Relaxed structures: ZrPS

In ZrPS, one S atom in 10 was replaced by Se, Br or Te. All runs used one cell of 30 atoms, in which the atoms and the lattice relaxed.

Se substituting for S in ZrPS (C2/m), 1 in 10, relaxed in r2SCAN (VASP):
30
Lattice="5.3723 2.4617 -6.2152 5.3723 2.4617 6.2152 7.1618 -4.9207 0" pbc="T T T"
Zr 7.159 0.062 -4.576
Zr 10.742 -0.004 -4.541
S 10.741 -2.461 -3.557
S 7.164 2.482 -3.557
S 5.375 0.005 -2.653
S 8.947 0.002 -2.652
S 12.534 0.002 -2.649
Zr 5.374 2.463 -1.667
Zr 8.954 2.462 -1.662
Zr 8.975 -2.461 -1.632
P 7.159 -3.8 0.003
P 3.581 -1.111 -0.002
P 7.166 -1.119 0.003
P 10.752 -1.116 0.003
P 14.327 -1.121 -0.002
P 3.581 1.112 -0.002
P 7.169 1.108 -0.004
P 10.742 1.124 -0.002
P 14.317 1.119 0.003
P 10.738 3.816 -0.004
Zr 5.376 2.401 1.639
Zr 8.954 -2.454 1.674
Zr 8.954 2.462 1.668
Se 12.534 0.002 2.594
S 5.371 -0.019 2.658
S 8.955 0.003 2.658
S 10.75 -2.46 3.563
S 7.16 2.458 3.562
Zr 7.161 0 4.548
Zr 10.722 0.003 4.583

Se substituting for S in ZrPS (C2/m), 1 in 10, relaxed in PBEsol (VASP):
30
Lattice="5.2603 2.4502 -6.1343 5.2603 2.4502 6.1343 7.0135 -4.8999 0" pbc="T T T"
Zr 10.519 -0.006 -4.483
Zr 7.01 0.064 -4.516
S 10.515 -2.452 -3.55
S 7.015 2.473 -3.55
S 5.265 0.002 -2.58
S 8.76 -0.002 -2.577
S 12.274 0 -2.575
Zr 8.789 -2.451 -1.61
Zr 5.262 2.451 -1.645
Zr 8.767 2.45 -1.642
P 7.011 -3.775 0.003
P 3.507 -1.115 -0.003
P 7.017 -1.125 0.003
P 10.531 -1.122 0.007
P 14.024 -1.127 0.001
P 3.507 1.115 -0.003
P 7.024 1.111 -0.007
P 10.523 1.128 0.001
P 14.017 1.122 0.007
P 10.51 3.79 -0.007
Zr 5.264 2.387 1.618
Zr 8.767 2.45 1.645
Zr 8.768 -2.443 1.651
Se 12.274 0 2.517
S 5.259 -0.022 2.584
S 8.772 0.003 2.584
S 10.527 -2.447 3.557
S 7.009 2.448 3.555
Zr 7.012 0 4.49
Zr 10.499 0.002 4.525

Br substituting for S in ZrPS (C2/m), 1 in 10, relaxed in r2SCAN (VASP):
30
Lattice="5.3983 2.4589 -6.2058 5.3983 2.4589 6.2058 7.1974 -4.9173 0" pbc="T T T"
Zr 7.186 0.1 -4.596
Zr 10.791 -0.013 -4.535
S 7.202 2.485 -3.559
S 10.787 -2.464 -3.54
S 5.408 -0.007 -2.655
S 8.978 -0.008 -2.651
S 12.596 0 -2.647
Zr 5.41 2.455 -1.664
Zr 8.997 2.459 -1.654
Zr 9.056 -2.46 -1.581
P 7.196 -3.787 0.001
P 3.589 -1.115 0
P 7.199 -1.13 0.001
P 10.813 -1.124 0.006
P 14.394 -1.131 -0.009
P 3.608 1.115 0
P 7.21 1.104 -0.008
P 10.798 1.132 -0.009
P 14.379 1.125 0.006
P 10.784 3.814 -0.008
Zr 5.41 2.359 1.61
Zr 9.002 -2.446 1.671
Zr 8.997 2.459 1.654
S 5.394 -0.026 2.646
Br 12.596 0 2.585
S 9.006 0.006 2.666
S 10.815 -2.45 3.555
S 7.188 2.466 3.551
Zr 7.186 0.004 4.541
Zr 10.737 0.002 4.625

Br substituting for S in ZrPS (C2/m), 1 in 10, relaxed in PBEsol (VASP):
30
Lattice="5.3015 2.4463 -6.125 5.3015 2.4463 6.125 7.0678 -4.8907 0" pbc="T T T"
Zr 10.596 -0.011 -4.478
Zr 7.056 0.093 -4.528
S 10.595 -2.451 -3.529
S 7.071 2.473 -3.547
S 5.308 -0.009 -2.585
S 8.817 -0.008 -2.582
S 12.37 0.001 -2.579
Zr 8.888 -2.446 -1.569
Zr 5.312 2.441 -1.643
Zr 8.836 2.447 -1.637
P 7.068 -3.759 0.004
P 3.526 -1.116 0.001
P 7.069 -1.131 0.004
P 10.621 -1.126 0.007
P 14.134 -1.131 -0.01
P 3.543 1.117 0.001
P 7.083 1.107 -0.011
P 10.605 1.134 -0.01
P 14.118 1.128 0.007
P 10.588 3.786 -0.011
Zr 8.842 -2.432 1.647
Zr 5.314 2.354 1.597
Zr 8.836 2.447 1.631
Br 12.37 0.001 2.528
S 5.299 -0.026 2.578
S 8.843 0.007 2.596
S 10.62 -2.435 3.543
S 7.061 2.456 3.54
Zr 7.058 0.006 4.482
Zr 10.55 0.002 4.556

Te substituting for S in ZrPS (C2/m), 1 in 10, relaxed in r2SCAN (VASP):
30
Lattice="5.3832 2.4736 -6.2523 5.3832 2.4736 6.2523 7.176 -4.9438 0" pbc="T T T"
Zr 10.763 -0.013 -4.553
Zr 7.167 0.166 -4.649
S 10.753 -2.475 -3.564
S 7.18 2.527 -3.561
S 5.391 0.013 -2.678
S 8.956 0 -2.671
S 12.56 0.002 -2.664
Zr 12.56 -2.466 -1.68
Zr 8.972 2.474 -1.67
Zr 9.023 -2.475 -1.585
P 7.168 -3.811 0.01
P 3.585 -1.107 -0.007
P 7.184 -1.132 0.01
P 10.785 -1.124 0.009
P 14.353 -1.138 -0.004
P 3.592 1.109 -0.007
P 7.199 1.099 -0.013
P 10.766 1.143 -0.004
P 14.335 1.129 0.009
P 10.744 3.85 -0.013
Zr 5.393 2.309 1.604
Zr 8.973 -2.456 1.7
Zr 8.972 2.474 1.68
Te 12.56 0.002 2.525
S 5.38 -0.052 2.691
S 8.983 0.006 2.688
S 10.78 -2.469 3.582
S 7.169 2.462 3.575
Zr 7.176 -0.003 4.572
Zr 10.713 0.006 4.667

Te substituting for S in ZrPS (C2/m), 1 in 10, relaxed in PBEsol (VASP):
30
Lattice="5.2706 2.4609 -6.1727 5.2706 2.4609 6.1727 7.027 -4.9207 0" pbc="T T T"
Zr 7.017 0.167 -4.586
Zr 10.538 -0.015 -4.5
S 10.519 -2.466 -3.558
S 7.029 2.519 -3.552
S 5.281 0.005 -2.608
S 8.769 -0.009 -2.597
S 12.298 0.001 -2.592
Zr 5.273 2.462 -1.656
Zr 8.784 2.461 -1.652
Zr 8.834 -2.465 -1.563
P 7.019 -3.782 0.009
P 3.513 -1.111 -0.01
P 7.036 -1.138 0.009
P 10.568 -1.132 0.019
P 14.046 -1.145 0.001
P 3.514 1.111 -0.01
P 7.056 1.101 -0.02
P 10.549 1.147 0.001
P 14.028 1.134 0.019
P 10.513 3.821 -0.02
Zr 5.281 2.294 1.587
Zr 8.787 -2.445 1.673
Zr 8.784 2.461 1.653
Te 12.298 0.001 2.451
S 5.269 -0.058 2.621
S 8.806 0.007 2.615
S 10.556 -2.45 3.575
S 7.017 2.457 3.565
Zr 7.025 -0.001 4.517
Zr 10.491 0.006 4.61
